Relaxed structures: CoCuAl2

In CoCuAl2, every Al atom was replaced by Ag or In. Each began in the structure of CoCuAl2, and the atoms and the lattice relaxed within its symmetry.

CoCuAg2 (P4/mmm), spin-polarized, unstable to distortion according to a learned potential, relaxed in PBEsol (VASP):
{"group": "P4/mmm", "cell": {"a": 2.689, "c": 7.669}, "sites": [["Ag", "2g", 0, 0, 0.2502], ["Co", "1c", 0.5, 0.5, 0], ["Cu", "1d", 0.5, 0.5, 0.5]]}

CoCuIn2 (P4/mmm), spin-polarized, not the ground state, relaxed in PBEsol (VASP):
{"group": "P4/mmm", "cell": {"a": 3.112, "c": 6.388}, "sites": [["Co", "1c", 0.5, 0.5, 0], ["Cu", "1d", 0.5, 0.5, 0.5], ["In", "2g", 0, 0, 0.2393]]}
